TaNbVN3 (Amm2)

The starting structure is that of NbN (P-6m2), with 1/3 of the Nb replaced by V and 1/3 of the Nb replaced by Ta in one ordered arrangement.

How was it computed?
PBE: plane-wave DFT, gave the structure
MACE-MPA-0: machine-learned potential, relaxed for itself
r2SCAN: meta-GGA DFT, relaxed for itself

Computing times, on virtual CPUs of a shared Intel Xeon (Granite Rapids) server
Method | k-points | One run
PBE | 13×12×12 | 1.8 min on 2 CPUs
r2SCAN | 13×12×12 | 2.5 min on 1 CPU
HSE06 | 7×7×7 | 3.7 min on 2 CPUs
MACE-MPA-0 | n/a | under 1 s on 1 CPU
One run is the wall time to compute the 6-atom cell from scratch, at fixed geometry with those k-points, plus any analysis of its bands, orbitals and charges, which differs between methods.

The density of states is a broadened average over interpolated bands, and can be 20% or more from the value at the Fermi level itself.

Where are the atoms?
The crystal is orthorhombic, Amm2 (No. 38), with a = 2.822 Å, b = 2.905 Å, c = 14.975 Å. Its sites are N 2a (0, 0, 0.4497), 2a (0, 0, 0.7762), 2a (0, 0, 0.1078); V 2b (1/2, 0, 0.5556); Nb 2b (1/2, 0, 0.8924); Ta 2b (1/2, 0, 0.2182).

What does the calculation predict?
Method | Formation energy (eV/atom) | Volume per atom (Å³) | Bulk modulus (GPa) | Density of states at E_F (states/eV per atom)
PBE | −1.092 | 10.23 | n/a | 0.14
MACE-MPA-0 | −0.986 | 10.28 | 355 | n/a
r2SCAN | −1.287 | 10.11 | n/a | 0.11

It has no band gap in PBE, and the states at the Fermi level are mainly V d and Nb d.

What is known of its stability?
At 0 K, MACE-MPA-0 finds no imaginary vibration in a supercell of 24 atoms.